Relaxed structures: YCu

In YCu, every Cu atom was replaced by Mg or Au. Each began in the structure of YCu, and the atoms and the lattice relaxed within its symmetry.

YCu (Pm-3m), relaxed in AM05 (SIESTA):
{"group": "Pm-3m", "cell": {"a": 3.406}, "sites": [["Cu", "1b", 0.5, 0.5, 0.5], ["Y", "1a", 0, 0, 0]]}

YAu (Pm-3m), relaxed in AM05 (SIESTA):
{"group": "Pm-3m", "cell": {"a": 3.533}, "sites": [["Au", "1b", 0.5, 0.5, 0.5], ["Y", "1a", 0, 0, 0]]}

YAu (Pm-3m), held on the lattice of YCu, relaxed in PBEsol (VASP):
{"group": "Pm-3m", "cell": {"a": 3.424}, "sites": [["Au", "1b", 0.5, 0.5, 0.5], ["Y", "1a", 0, 0, 0]]}

YAu (Pm-3m), held on the lattice of YCu, relaxed in AM05 (SIESTA):
{"group": "Pm-3m", "cell": {"a": 3.406}, "sites": [["Au", "1b", 0.5, 0.5, 0.5], ["Y", "1a", 0, 0, 0]]}
